Relaxed structures: Ba2Mg4In3Ga

In Ba2Mg4In3Ga, one In atom in 9 (5-fold site) was replaced by Ag or Sn. All runs used one cell of 30 atoms, in which the atoms and the lattice relaxed.

Ba2Mg4In3Ga (C222), relaxed in r2SCAN:
{"group": "C222", "cell": {"a": 6.886, "b": 6.907, "c": 12.252}, "sites": [["Ba", "4k", 0.25, 0.25, 0.7436], ["Ga", "2d", 0, 0, 0.5], ["In", "2c", 0, 0.5, 0.5], ["In", "4k", 0.25, 0.25, 0.1369], ["Mg", "2a", 0, 0, 0], ["Mg", "2b", 0, 0.5, 0], ["Mg", "4k", 0.25, 0.25, 0.3749]]}

Ba2Mg4In3Ga (C222), relaxed in r2SCAN+D3(BJ)-ATM:
{"group": "C222", "cell": {"a": 6.842, "b": 6.866, "c": 12.198}, "sites": [["Ba", "4k", 0.25, 0.25, 0.7436], ["Ga", "2d", 0, 0, 0.5], ["In", "2c", 0, 0.5, 0.5], ["In", "4k", 0.25, 0.25, 0.1371], ["Mg", "2a", 0, 0, 0], ["Mg", "2b", 0, 0.5, 0], ["Mg", "4k", 0.25, 0.25, 0.3746]]}

Ba2Mg4In3Ga (C222), relaxed in HSE06:
{"group": "C222", "cell": {"a": 6.871, "b": 6.9, "c": 12.377}, "sites": [["Ba", "4k", 0.25, 0.25, 0.7441], ["Ga", "2d", 0, 0, 0.5], ["In", "2c", 0, 0.5, 0.5], ["In", "4k", 0.25, 0.25, 0.1371], ["Mg", "2a", 0, 0, 0], ["Mg", "2b", 0, 0.5, 0], ["Mg", "4k", 0.25, 0.25, 0.373]]}

Ag substituting for In (5-fold site) in Ba2Mg4In3Ga (C222), 1 in 9, relaxed in r2SCAN:
30
Lattice="4.8784 4.8988 0 -5.066 9.9847 0 0 0 11.7785" pbc="T T T"
In 2.408 4.93 1.446
In -2.561 9.911 1.608
In 2.311 9.933 1.608
Ba -0.031 2.481 2.817
Ba -0.109 7.487 3.077
Ba -0.141 12.357 3.077
Mg 2.408 4.93 4.439
Mg -2.467 4.932 4.491
Mg -2.662 10.014 4.491
In -2.564 7.473 5.848
Ga -0.125 9.922 5.817
Ga -0.032 0.383 6.007
In 2.018 2.486 5.951
Ga -0.03 4.578 6.007
In 2.798 7.374 5.951
Mg 0.075 7.277 7.072
Mg -0.325 12.568 7.072
Mg -0.031 2.481 7.975
Ba -2.506 9.875 8.643
Ba 2.256 9.97 8.643
Ba 2.408 4.93 8.891
In -0.108 7.454 10.007
In -0.142 12.39 10.007
Ag -0.031 2.481 10.666
Mg -0.148 5.07 11.742
Mg -2.564 7.473 11.713
Mg 2.271 7.497 11.747
Mg -4.981 9.876 11.742
Mg -0.125 9.922 11.709
Mg -2.521 12.348 11.747

Ag substituting for In (5-fold site) in Ba2Mg4In3Ga (C222), 1 in 9, relaxed in PBEsol:
30
Lattice="4.8028 4.8256 0 -5.0761 9.9238 0 0 0 11.6096" pbc="T T T"
In 2.356 4.871 1.369
In -2.576 9.816 1.626
In 2.212 9.85 1.626
Ba -0.046 2.458 2.756
Ba -0.148 7.418 3.049
Ba -0.216 12.248 3.049
Mg 2.356 4.871 4.301
Mg -2.447 4.879 4.456
Mg -2.72 9.962 4.456
Ga -0.182 9.833 5.738
In -2.584 7.42 5.767
Ga -0.068 0.379 5.934
In 1.969 2.49 5.875
Ga -0.023 4.538 5.934
In 2.743 7.252 5.875
Mg 0.049 7.2 6.952
Mg -0.413 12.466 6.952
Mg -0.046 2.458 7.927
Ba -2.544 9.806 8.489
Ba 2.18 9.86 8.489
Ba 2.356 4.871 8.806
In -0.172 7.405 9.822
In -0.192 12.261 9.822
Ag -0.046 2.458 10.586
Mg -2.584 7.42 11.541
Mg -0.182 9.833 11.534
Mg -0.212 5.045 11.557
Mg 2.182 7.451 11.563
Mg -4.955 9.795 11.557
Mg -2.546 12.215 11.563

Ag substituting for In (5-fold site) in Ba2Mg4In3Ga (C222), 1 in 9, relaxed in r2SCAN+D3(BJ)-ATM:
30
Lattice="4.8532 4.8718 0 -5.0266 9.9167 0 0 0 11.7328" pbc="T T T"
In 2.398 4.901 1.444
In -2.538 9.847 1.603
In 2.306 9.871 1.603
Ba -0.029 2.465 2.806
Ba -0.1 7.436 3.067
Ba -0.132 12.282 3.067
Mg 2.398 4.901 4.413
Mg -2.449 4.899 4.467
Mg -2.636 9.947 4.467
In -2.542 7.423 5.83
Ga -0.116 9.859 5.797
In 2.014 2.473 5.927
In 2.781 7.329 5.927
Ga -0.031 0.368 5.981
Ga -0.026 4.562 5.981
Mg 0.08 7.236 7.055
Mg -0.312 12.482 7.055
Mg -0.029 2.465 7.939
Ba -2.485 9.812 8.614
Ba 2.254 9.906 8.614
Ba 2.398 4.901 8.858
In -0.101 7.405 9.968
In -0.13 12.313 9.968
Ag -0.029 2.465 10.616
Mg -0.142 5.036 11.696
Mg -2.542 7.423 11.668
Mg 2.264 7.45 11.701
Mg -4.943 9.81 11.696
Mg -0.116 9.859 11.664
Mg -2.495 12.268 11.701

Ag substituting for In (5-fold site) in Ba2Mg4In3Ga (C222), 1 in 9, relaxed in HSE06:
30
Lattice="4.8946 4.9132 0 -5.0419 9.9735 0 0 0 11.8681" pbc="T T T"
In 2.423 4.938 1.465
In -2.536 9.907 1.612
In 2.339 9.942 1.612
Ba -0.025 2.481 2.84
Ba -0.092 7.494 3.093
Ba -0.104 12.355 3.093
Mg -2.452 4.93 4.486
Mg 2.423 4.938 4.458
Mg -2.639 10.005 4.486
Ga -0.098 9.924 5.845
In -2.546 7.468 5.89
In 2.032 2.481 5.996
In 2.813 7.394 5.996
Ga -0.021 0.37 6.06
Ga -0.028 4.592 6.06
Mg 0.091 7.292 7.152
Mg -0.287 12.557 7.152
Mg -0.025 2.481 8.049
Ba -2.486 9.871 8.725
Ba 2.29 9.978 8.725
Ba 2.423 4.938 8.961
In -0.092 7.461 10.072
In -0.105 12.388 10.072
Ag -0.025 2.481 10.766
Mg -0.13 5.096 11.84
Mg -2.546 7.468 11.796
Mg 2.268 7.501 11.847
Mg -4.961 9.84 11.84
Mg -0.098 9.924 11.791
Mg -2.464 12.348 11.847

Sn substituting for In (5-fold site) in Ba2Mg4In3Ga (C222), 1 in 9, relaxed in r2SCAN:
30
Lattice="4.8872 4.8867 0 -4.8231 9.7092 0 0 0 12.2688" pbc="T T T"
Mg 2.455 2.461 0.001
Mg 0.04 4.877 0.002
Mg 4.869 4.875 0.002
Mg 2.454 7.291 0.001
In -2.363 9.693 1.642
In 2.449 9.768 1.642
In 2.454 4.876 1.76
Ba 0.011 2.433 3.109
Ba 0.07 7.261 3.157
Ba 0.016 12.2 3.157
Mg -2.33 9.66 4.524
Mg 2.415 9.801 4.524
Mg 2.454 4.876 4.781
Ga 0.138 0.146 6.145
In 2.291 2.304 6.135
Ga -0.117 4.719 6.145
In 2.617 7.448 6.135
Ga 0.043 9.731 6.132
In -2.401 7.287 6.153
Mg 0.101 7.234 7.585
Mg -0.016 12.228 7.585
Mg 0.011 2.433 7.84
Ba 2.454 4.876 9.138
Ba -2.38 9.706 9.151
Ba 2.465 9.755 9.151
In 0.042 7.29 10.54
In 0.044 12.171 10.54
Sn 0.011 2.433 10.661
Mg -2.401 7.287 12.212
Mg 0.043 9.731 12.214

Sn substituting for In (5-fold site) in Ba2Mg4In3Ga (C222), 1 in 9, relaxed in PBEsol:
30
Lattice="4.8116 4.8122 0 -4.7696 9.5823 0 0 0 12.1903" pbc="T T T"
In 2.413 4.805 1.669
In -2.367 9.588 1.69
In 2.423 9.604 1.69
Ba 0.025 7.187 3.106
Ba 0.031 12.006 3.106
Ba 0.007 2.399 3.167
Mg 2.413 4.805 4.52
Mg -2.369 9.594 4.563
Mg 2.425 9.598 4.563
Ga 0.034 4.849 6.095
In -2.378 7.19 6.101
In 2.365 7.18 6.098
Ga 0.028 9.596 6.113
In -2.309 12.013 6.098
Ga 0.022 14.344 6.095
Mg 0.007 2.399 7.58
Mg 0.001 7.213 7.686
Mg 0.055 11.98 7.686
Ba -2.362 4.768 9.077
Ba 2.413 4.805 9.087
Ba -2.393 9.613 9.077
Sn 0.007 2.399 10.452
In 0.013 7.205 10.529
In 0.043 11.988 10.529
Mg -0.002 0.025 12.171
Mg 2.381 2.408 12.169
Mg 0.016 4.773 12.171
Mg -2.378 7.19 12.185
Mg 2.444 7.202 12.169
Mg 0.028 9.596 12.185

Sn substituting for In (5-fold site) in Ba2Mg4In3Ga (C222), 1 in 9, relaxed in r2SCAN+D3(BJ)-ATM:
30
Lattice="4.8585 4.8582 0 -4.7944 9.6523 0 0 0 12.2093" pbc="T T T"
Mg 2.443 2.446 0.002
Mg 4.841 4.844 0.002
Mg 0.039 4.851 0.002
Mg 2.437 7.249 0.002
In -2.349 9.636 1.638
In 2.435 9.711 1.638
In 2.44 4.847 1.753
Ba 0.011 2.418 3.091
Ba 0.068 7.219 3.143
Ba 0.017 12.128 3.143
Mg -2.317 9.605 4.502
Mg 2.402 9.742 4.502
Mg 2.44 4.847 4.748
Ga 0.131 0.144 6.114
In 2.277 2.296 6.104
Ga -0.11 4.692 6.114
In -2.387 7.245 6.125
In 2.602 7.399 6.104
Ga 0.043 9.674 6.105
Mg 0.102 7.191 7.551
Mg -0.016 12.157 7.551
Mg 0.011 2.418 7.805
Ba 2.44 4.847 9.094
Ba -2.365 9.649 9.105
Ba 2.45 9.698 9.105
In 0.041 7.248 10.485
In 0.045 12.099 10.485
Sn 0.011 2.418 10.61
Mg -2.387 7.245 12.154
Mg 0.043 9.674 12.155

Sn substituting for In (5-fold site) in Ba2Mg4In3Ga (C222), 1 in 9, relaxed in HSE06:
30
Lattice="4.8897 4.8885 0 -4.8178 9.7051 0 0 0 12.3489" pbc="T T T"
In -2.353 9.685 1.65
In 2.449 9.773 1.65
In 2.457 4.877 1.773
Ba 0.012 2.432 3.123
Ba 0.073 7.261 3.169
Ba 0.023 12.197 3.169
Mg -2.324 9.658 4.534
Mg 2.42 9.801 4.534
Mg 2.457 4.877 4.79
Ga 0.137 0.145 6.184
In 2.293 2.306 6.178
Ga -0.113 4.72 6.184
In -2.397 7.285 6.197
In 2.621 7.447 6.178
Ga 0.048 9.729 6.178
Mg 0.106 7.232 7.66
Mg -0.01 12.226 7.66
Mg 0.012 2.432 7.911
Ba 2.457 4.877 9.215
Ba -2.38 9.708 9.226
Ba 2.476 9.75 9.226
In 0.046 7.289 10.609
In 0.05 12.169 10.609
Sn 0.012 2.432 10.731
Mg 2.453 2.463 12.345
Mg 0.043 4.874 12.345
Mg 4.87 4.879 12.345
Mg -2.397 7.285 12.28
Mg 2.46 7.29 12.345
Mg 0.048 9.729 12.282
